Relaxed structures: SnSi2CGe2

In SnSi2CGe2, one Sn atom in 4 was replaced by Al, Ga or Bi. All runs used one cell of 24 atoms, in which the atoms and the lattice relaxed.

SnSi2CGe2 (P3m1), relaxed in LDA (VASP):
{"group": "P3m1", "cell": {"a": 3.768, "c": 9.262}, "sites": [["C", "1c", "2/3", "1/3", 0.5622], ["Ge", "1a", 0, 0, 0.9182], ["Ge", "1b", "1/3", "2/3", 0.2651], ["Si", "1b", "1/3", "2/3", 0.0094], ["Si", "1c", "2/3", "1/3", 0.3591], ["Sn", "1a", 0, 0, 0.636]]}

Al substituting for Sn in SnSi2CGe2 (P3m1), 1 in 4, relaxed in LDA (VASP):
{"group": "P3m1", "cell": {"a": 7.433, "c": 9.3}, "sites": [["Al", "1a", 0, 0, 0.6255], ["C", "1b", "1/3", "2/3", 0.5622], ["C", "3d", 0.3207, 0.1604, 0.5665], ["Ge", "1a", 0, 0, 0.8954], ["Ge", "1c", "2/3", "1/3", 0.2646], ["Ge", "3d", 0.0025, 0.5012, 0.9185], ["Ge", "3d", 0.1657, 0.3313, 0.262], ["Si", "1b", "1/3", "2/3", 0.3614], ["Si", "1c", "2/3", "1/3", 0.0109], ["Si", "3d", 0.162, 0.3239, 0.0088], ["Si", "3d", 0.3322, 0.1661, 0.3668], ["Sn", "3d", 0.5007, 0.0014, 0.6375]]}

Ga substituting for Sn in SnSi2CGe2 (P3m1), 1 in 4, relaxed in LDA (VASP):
{"group": "P3m1", "cell": {"a": 7.44, "c": 9.289}, "sites": [["C", "1b", "1/3", "2/3", 0.562], ["C", "3d", 0.3226, 0.1613, 0.5662], ["Ga", "1a", 0, 0, 0.6294], ["Ge", "1a", 0, 0, 0.8958], ["Ge", "1c", "2/3", "1/3", 0.2653], ["Ge", "3d", 0.0021, 0.5011, 0.9183], ["Ge", "3d", 0.1657, 0.3314, 0.2618], ["Si", "1b", "1/3", "2/3", 0.3611], ["Si", "1c", "2/3", "1/3", 0.0111], ["Si", "3d", 0.1623, 0.3245, 0.0083], ["Si", "3d", 0.3315, 0.1657, 0.3666], ["Sn", "3d", 0.5007, 0.0013, 0.6372]]}

Bi substituting for Sn in SnSi2CGe2 (P3m1), 1 in 4, spin-polarized, relaxed in LDA (VASP):
{"group": "P3m1", "cell": {"a": 7.609, "c": 9.264}, "sites": [["Bi", "1a", 0, 0, 0.6321], ["C", "1b", "1/3", "2/3", 0.5631], ["C", "3d", 0.3552, 0.1776, 0.5592], ["Ge", "1a", 0, 0, 0.9298], ["Ge", "1c", "2/3", "1/3", 0.2603], ["Ge", "3d", 0.0005, 0.5002, 0.9183], ["Ge", "3d", 0.1666, 0.3332, 0.2681], ["Si", "1b", "1/3", "2/3", 0.3599], ["Si", "1c", "2/3", "1/3", 0.0056], ["Si", "3d", 0.1681, 0.3362, 0.0113], ["Si", "3d", 0.3377, 0.1689, 0.357], ["Sn", "3d", 0.5009, 0.0019, 0.6357]]}
